Hf7ZrC3N5 (P3m1)

The starting structure is that of HfN (P6_3/mmc), with 3/8 of the N replaced by C and 1/8 of the Hf replaced by Zr in one ordered arrangement.

How was it computed?
Structure relaxed by r2SCAN in our DFT code. Relaxed separately: the machine-learned potential PET-MAD-S 1.6, the hybrid HSE06 (our DFT code) and the hybrid HISS (our DFT code).

Computing times, on virtual CPUs of a shared AMD EPYC server
Method | k-points | One run
r2SCAN (our DFT code) | 12×12×2 | 2.5 min on 1 CPU
r2SCAN (VASP) | 12×12×2 | not given
r2SCAN+rVV10 (VASP) | 12×12×2 | not given
MS-B86bl (VASP) | 12×12×2 | not given
HSE06 (our DFT code) | 11×11×2 | 80 s on 12 CPUs
HISS (our DFT code) | 11×11×2 | 89 s on 12 CPUs
PET-MAD-S 1.6 | n/a | under 1 s on 1 CPU
One run is the wall time to compute the 16-atom cell from scratch, at fixed geometry with those k-points, plus any analysis of its bands, orbitals and charges, which differs between methods.

The formation energy's elemental references include diamond-cubic C. HSE06 tends to make a metal's bands too wide and its moments too large, so a GGA is often nearer to measurement. HISS tends to make a metal's bands too wide and its moments too large, so a GGA is often nearer to measurement. HISS is a doubly range-separated hybrid on PBE, with exact exchange only at middle range. The density of states is a broadened average over interpolated bands, and can be 20% or more from the value at the Fermi level itself.

Where are the atoms?
Trigonal, P3m1 (No. 156), with a = 3.182 Å, c = 21.961 Å
C 1a (0, 0, 0.0015), 1a (0, 0, 0.4975), 1a (0, 0, 0.7507)
N 1a (0, 0, 0.1277), 1a (0, 0, 0.2496), 1a (0, 0, 0.3714), 1a (0, 0, 0.6257), 1a (0, 0, 0.8761)
Zr 1b (1/3, 2/3, 0.5610)
Hf 1c (2/3, 1/3, 0.1877), 1b (1/3, 2/3, 0.0613), 1c (2/3, 1/3, 0.4379), 1b (1/3, 2/3, 0.3114), 1c (2/3, 1/3, 0.6891), 1c (2/3, 1/3, 0.9395), 1b (1/3, 2/3, 0.8119)

What does the calculation predict?
Property | r2SCAN | PET-MAD-S 1.6 | HSE06 | HISS
Formation energy (eV/atom) | −1.504 | −1.547 | −1.404 | n/a
Bulk modulus (GPa) | n/a | 225 | n/a | n/a
Density of states within 0.4 eV of E_F (states/eV per atom) | 0.25 | n/a | 0.21 | 0.20

What is known of its stability?
At 0 K, PBEsol in our DFT code finds no imaginary vibration at the zone centre.